Relaxed structures: Sn3Ge3Si

One point defect at a time was put into Sn3Ge3Si: Ge-on-Si antisite (site 1 of 2); H interstitial. The perfect cell has 42 atoms. Its lattice was held, and the atoms relaxed.

Sn3Ge3Si (Cm), relaxed in r2SCAN:
{"group": "Cm", "cell": {"a": 7.377, "b": 4.259, "c": 24.592, "beta": 95.74}, "sites": [["Ge", "2a", 0.0339, 0, 0.1017], ["Ge", "2a", 0.0763, 0.5, 0.7287], ["Ge", "2a", 0.1098, 0.5, 0.829], ["Ge", "2a", 0.2493, 0.5, 0.248], ["Ge", "2a", 0.3251, 0, 0.9753], ["Ge", "2a", 0.458, 0, 0.3745], ["Si", "2a", 0.0012, 0, 0.0038], ["Si", "2a", 0.4254, 0, 0.2764], ["Sn", "2a", 0.1373, 0, 0.4122], ["Sn", "2a", 0.1758, 0, 0.5274], ["Sn", "2a", 0.213, 0.5, 0.1393], ["Sn", "2a", 0.289, 0, 0.8666], ["Sn", "2a", 0.3587, 0.5, 0.5759], ["Sn", "2a", 0.3971, 0.5, 0.6912]]}

Sn3Ge3Si (Cm), relaxed in PBEsol:
{"group": "Cm", "cell": {"a": 7.349, "b": 4.243, "c": 24.593, "beta": 95.72}, "sites": [["Ge", "2a", 0.0338, 0, 0.1017], ["Ge", "2a", 0.0764, 0.5, 0.7292], ["Ge", "2a", 0.1098, 0.5, 0.8294], ["Ge", "2a", 0.2493, 0.5, 0.2479], ["Ge", "2a", 0.3253, 0, 0.9759], ["Ge", "2a", 0.4577, 0, 0.3738], ["Si", "2a", 0.0013, 0, 0.0037], ["Si", "2a", 0.4253, 0, 0.2758], ["Sn", "2a", 0.137, 0, 0.4116], ["Sn", "2a", 0.1759, 0, 0.5266], ["Sn", "2a", 0.213, 0.5, 0.1393], ["Sn", "2a", 0.2891, 0, 0.8673], ["Sn", "2a", 0.3592, 0.5, 0.5765], ["Sn", "2a", 0.397, 0.5, 0.6913]]}

A neutral Ge-on-Si antisite (site 1 of 2) in Sn3Ge3Si (Cm), 42-atom cell, relaxed in r2SCAN:
42
Lattice="0 -7.3772 0 -6.3889 -3.6886 0 2.1296 -1.2295 -24.4688" pbc="T T T"
Si -2.13 -8.607 -24.378
Ge -4.259 -4.918 -24.382
Si 0 -4.918 -24.378
Ge -2.13 -8.607 -21.979
Ge 0 -4.918 -21.979
Ge -4.26 -4.918 -21.933
Sn -4.26 -7.384 -21.049
Sn -0.007 -7.373 -21.049
Sn -2.124 -3.685 -21.049
Ge -4.26 -7.381 -18.39
Ge -0.004 -7.375 -18.391
Ge -2.127 -3.686 -18.39
Si -4.26 -9.837 -17.697
Si -2.132 -6.146 -17.697
Si 0 -2.457 -17.697
Ge -4.26 -9.837 -15.3
Ge -2.131 -6.147 -15.3
Ge 0.001 -2.458 -15.3
Sn -2.131 -8.607 -14.382
Sn -4.259 -4.918 -14.378
Sn -0.001 -4.917 -14.382
Sn -2.131 -8.608 -11.565
Sn -4.259 -4.918 -11.563
Sn 0.001 -4.916 -11.565
Sn -4.259 -7.377 -10.376
Sn -0.002 -7.376 -10.383
Sn -2.13 -3.689 -10.376
Sn -4.258 -7.378 -7.559
Sn 0.001 -7.378 -7.567
Sn -2.128 -3.689 -7.559
Ge -4.261 -9.839 -6.645
Ge -2.126 -6.15 -6.645
Ge 0.001 -2.457 -6.645
Ge -4.261 -9.839 -4.194
Ge -2.125 -6.15 -4.193
Ge 0.001 -2.456 -4.194
Sn -2.134 -8.61 -3.276
Sn -4.253 -4.922 -3.276
Sn 0.001 -4.913 -3.276
Ge -2.169 -8.629 -0.62
Ge -4.22 -4.941 -0.62
Ge 0 -4.872 -0.62

A neutral Ge-on-Si antisite (site 1 of 2) in Sn3Ge3Si (Cm), 42-atom cell, relaxed in PBEsol:
42
Lattice="0 -7.3493 0 -6.3647 -3.6747 0 2.1216 -1.2249 -24.4703" pbc="T T T"
Si -2.122 -8.574 -24.381
Ge -4.244 -4.899 -24.385
Si 0 -4.899 -24.381
Ge -2.123 -8.574 -21.982
Ge -0.001 -4.899 -21.982
Ge -4.245 -4.899 -21.934
Sn -4.244 -7.356 -21.048
Sn -0.008 -7.345 -21.049
Sn -2.116 -3.67 -21.048
Ge -4.243 -7.353 -18.393
Ge -0.004 -7.347 -18.393
Ge -2.118 -3.672 -18.393
Si -4.243 -9.802 -17.714
Si -2.123 -6.123 -17.714
Si 0.002 -2.448 -17.714
Ge -4.245 -9.801 -15.317
Ge -2.124 -6.123 -15.317
Ge 0.001 -2.447 -15.317
Sn -2.123 -8.574 -14.397
Sn -4.243 -4.899 -14.39
Sn -0.001 -4.898 -14.397
Sn -2.121 -8.578 -11.587
Sn -4.237 -4.903 -11.581
Sn 0.003 -4.899 -11.587
Sn -4.24 -7.353 -10.363
Sn 0.002 -7.351 -10.373
Sn -2.117 -3.676 -10.363
Sn -4.244 -7.35 -7.555
Sn -0.001 -7.349 -7.568
Sn -2.122 -3.674 -7.555
Ge -4.247 -9.801 -6.635
Ge -2.118 -6.126 -6.636
Ge 0 -2.445 -6.635
Ge -4.247 -9.802 -4.184
Ge -2.117 -6.127 -4.184
Ge 0 -2.445 -4.184
Sn -2.128 -8.578 -3.259
Sn -4.237 -4.903 -3.258
Sn 0 -4.893 -3.259
Ge -2.164 -8.597 -0.605
Ge -4.203 -4.923 -0.605
Ge -0.001 -4.851 -0.605

A neutral H interstitial in Sn3Ge3Si (Cm), 42-atom cell, relaxed in r2SCAN:
43
Lattice="0 -7.3772 0 -6.3889 -3.6886 0 2.1296 -1.2295 -24.4688" pbc="T T T"
Si -2.122 -8.615 -24.364
Si -4.249 -4.921 -24.364
Si 0.025 -4.933 -24.411
Ge -2.117 -8.611 -21.96
Ge -4.25 -4.927 -21.96
Ge 0.036 -4.939 -22.028
Sn -2.077 -3.719 -21.111
Sn -4.261 -7.388 -21.048
Sn 0.008 -7.371 -21.048
Ge -1.745 -3.911 -18.504
Ge -0.112 -7.383 -18.389
Ge -4.311 -7.277 -18.389
H -3.331 -10.372 -18.116
Si -2.129 -6.191 -17.682
Si 0.038 -2.438 -17.682
Si -4.666 -9.601 -17.615
Ge -4.38 -9.766 -15.254
Ge -2.186 -6.094 -15.287
Ge -0.075 -2.437 -15.287
Sn -2.208 -8.561 -14.394
Sn -4.338 -4.873 -14.394
Sn -0.091 -4.866 -14.297
Sn -2.18 -8.583 -11.57
Sn -4.305 -4.886 -11.57
Sn -0.062 -4.882 -11.491
Sn -0.049 -7.367 -10.366
Sn -4.293 -7.34 -10.366
Sn -2.2 -3.648 -10.348
Sn -4.278 -7.361 -7.547
Sn -0.023 -7.369 -7.547
Sn -2.157 -3.673 -7.536
Ge -4.283 -9.823 -6.629
Ge -2.148 -6.136 -6.627
Ge -0.019 -2.449 -6.627
Ge -4.265 -9.833 -4.179
Ge -2.137 -6.141 -4.175
Ge -0.009 -2.456 -4.175
Sn -2.137 -8.6 -3.259
Sn -4.269 -4.916 -3.259
Sn 0 -4.918 -3.265
Ge -2.119 -8.609 -0.598
Ge -4.252 -4.926 -0.598
Ge 0.02 -4.93 -0.611

A neutral H interstitial in Sn3Ge3Si (Cm), 42-atom cell, relaxed in PBEsol:
43
Lattice="0 -7.3493 0 -6.3647 -3.6747 0 2.1216 -1.2249 -24.4703" pbc="T T T"
Si -2.116 -8.581 -24.37
Si -4.234 -4.901 -24.37
Si 0.024 -4.913 -24.417
Ge -2.11 -8.576 -21.968
Ge -4.236 -4.908 -21.968
Ge 0.035 -4.92 -22.033
Sn -4.245 -7.359 -21.052
Sn 0.007 -7.343 -21.052
Sn -2.073 -3.703 -21.118
Ge -1.737 -3.897 -18.511
Ge -0.11 -7.363 -18.397
Ge -4.287 -7.247 -18.397
H -3.297 -10.345 -18.115
Si -2.122 -6.175 -17.689
Si 0.043 -2.424 -17.689
Si -4.66 -9.558 -17.622
Ge -4.365 -9.729 -15.264
Ge -2.179 -6.068 -15.296
Ge -0.078 -2.428 -15.296
Sn -2.202 -8.526 -14.399
Sn -4.325 -4.854 -14.399
Sn -0.092 -4.846 -14.302
Sn -2.169 -8.553 -11.584
Sn -4.285 -4.869 -11.584
Sn -0.061 -4.864 -11.502
Sn -4.273 -7.313 -10.356
Sn -0.047 -7.342 -10.356
Sn -2.193 -3.634 -10.335
Sn -4.261 -7.333 -7.547
Sn -0.023 -7.342 -7.547
Sn -2.148 -3.659 -7.533
Ge -4.268 -9.785 -6.623
Ge -2.14 -6.113 -6.619
Ge -0.019 -2.439 -6.619
Ge -4.249 -9.796 -4.173
Ge -2.13 -6.118 -4.167
Ge -0.01 -2.446 -4.167
Sn -0.001 -4.899 -3.252
Sn -2.13 -8.567 -3.245
Sn -4.254 -4.896 -3.245
Ge -2.112 -8.576 -0.587
Ge -4.237 -4.906 -0.587
Ge 0.02 -4.911 -0.601
